Computed properties of Cs2RbSn3I9 (P-3m1)

Cs2RbSn3I9 was derived from CsSnI3 (Pm-3m) by replacing 33.3% of the Cs by Rb in an ordered pattern.

Method
The geometry is from PBE (GPAW, 550 eV cutoff) under symmetry constraints. Values from the machine-learned potential PET-OMAD-S follow a separate relaxation.

Computing times, on virtual CPUs of a shared Intel Xeon (Granite Rapids) server
Method | k-points | One run
PBE (GPAW) | 3×3×2 | 3.9 min on 4 CPUs
r2SCAN (our DFT code) | 3×3×2 | not given
PBEsol0 (VASP) | 2×2×1 | not given
PET-OMAD-S | n/a | under 1 s on 1 CPU
One run is the wall time to compute the 15-atom cell from scratch, at fixed geometry with those k-points, plus any analysis of its bands, orbitals and charges, which differs between methods.

A machine-learned potential finds that this structure, once disturbed, distorts and gains at least 10 meV per atom. Spin-orbit coupling is left out of the properties listed below, though the crystal holds I. The formation energy's elemental references include the I2 molecule.

Structure
The crystal is trigonal (P-3m1). Its primitive cell in POSCAR format:
Cs2RbSn3I9
1.0
6.2741 0 6.2741
0 6.2741 6.2741
-6.2717 -6.2717 6.2717
Sn I Rb Cs
3 9 1 2
Direct
0 0 0
0.3333 0.3333 0.3333
0.6667 0.6667 0.6667
0.3333 0.8333 0.8333
0.6651 0.1674 0.1651
0.0015 0.4992 0.5016
0.1674 0.1674 0.1651
0.4992 0.4992 0.5016
0.8333 0.8333 0.8333
0.8333 0.3333 0.8333
0.1674 0.6651 0.1651
0.4992 0.0015 0.5016
0.3333 0.3333 0.8333
0.6667 0.6667 0.1647
0 0 0.502

Properties
Property | Method and value
Band gap (eV) | PBE gives 0.44
Formation energy (eV/atom) | PBE gives −1.065, PET-OMAD-S gives −1.055
Volume per atom (Å³) | PBE gives 49.38, PET-OMAD-S gives 45.95
Harmonic-mean electron mass (m_e) | PBE gives 0.094

In PBE the gap is direct in this ordered cell; the valence edge is mainly I p and Sn s; the conduction edge is mainly Sn p.

Stability
At 0 K, PET-OMAD-S finds it unstable, with imaginary vibration at the zone centre (down to 26i cm⁻¹).